BaSr5Ga6 (Cm)

This crystal was built from BaGa (R-3m) by replacing 83.3% of the Ba by Sr in an ordered pattern.

How was it computed?
r2SCAN: meta-GGA DFT (our DFT code), gave the structure
PBEsol: plane-wave DFT (our DFT code), relaxed for itself
PET-OMAD-S: machine-learned potential, relaxed for itself

Computing times, on virtual CPUs of a shared AMD EPYC server
Method | k-points | One run
r2SCAN (our DFT code) | 4×4×3 | 2.6 min on 1 CPU
PBEsol (our DFT code) | 4×4×3 | 60 s on 1 CPU
r2SCAN+SOC (our DFT code) | 4×4×3 | 96 s on 4 CPUs
HSE06 (VASP) | 2×2×2 | not given
PET-OMAD-S | n/a | under 1 s on 1 CPU
One run is the wall time to compute the 12-atom cell from scratch, at fixed geometry with those k-points, plus any analysis of its bands, orbitals and charges, which differs between methods.

Where are the atoms?
The crystal is monoclinic (Cm). Its primitive cell in extended XYZ format, in Å:
12
Lattice="-0.0047 0.0156 -7.549 6.5447 -0.0312 3.7786 -2.151 -8.497 -1.2419" pbc="T T T"
Ga 4.361 -0.05 2.518
Ga 2.181 -0.025 -1.255
Ga -0.001 -0.01 -5.033
Ga 2.211 -8.461 -3.756
Ga 0.031 -8.421 0.018
Ga 4.392 -8.477 0.022
Sr 4.372 -6.259 2.524
Sr 2.242 -6.243 -1.251
Sr 0.033 -6.227 -4.982
Sr 2.169 -2.251 -3.778
Sr 4.353 -2.267 -0.003
Ba -0.002 -2.416 -0.001

What does the calculation predict?
Property | Method and value
Formation energy (eV/atom) | r2SCAN gives −0.477, PBEsol gives −0.406, PET-OMAD-S gives −0.414
Volume per atom (Å³) | r2SCAN gives 35.01, PBEsol gives 33.65, PET-OMAD-S gives 34.19
Bulk modulus (GPa) | PBEsol gives 25, PET-OMAD-S gives 26
Shear modulus (GPa) | PBEsol gives 15, PET-OMAD-S gives 26

It has no band gap in r2SCAN. SOGGA11 in the program VASP disagrees on the volume per atom, giving 39.76 Å³. The hybrid B1WC in the program VASP has no result, as it ends with partly filled bands, in which exact exchange at long range can trap a run.

What is known of its stability?
At 0 K, r2SCAN finds no imaginary vibration at the zone centre. Its r2SCAN energy of mixing from BaGa and SrGa in the R-3m structure is +3 meV/atom.